Relaxed structures: HgTe

The crystal structure of HgTe was changed from P3121 to zinc blende or rocksalt. The composition was held, and the atoms and the lattice relaxed within each structure's symmetry.

HgTe (Fm-3m), started as rocksalt, unstable to distortion according to a learned potential, relaxed in rSCAN (VASP):
{"group": "Fm-3m", "cell": {"a": 6.105}, "sites": [["Hg", "4a", 0, 0, 0], ["Te", "4b", 0, 0, 0.5]]}
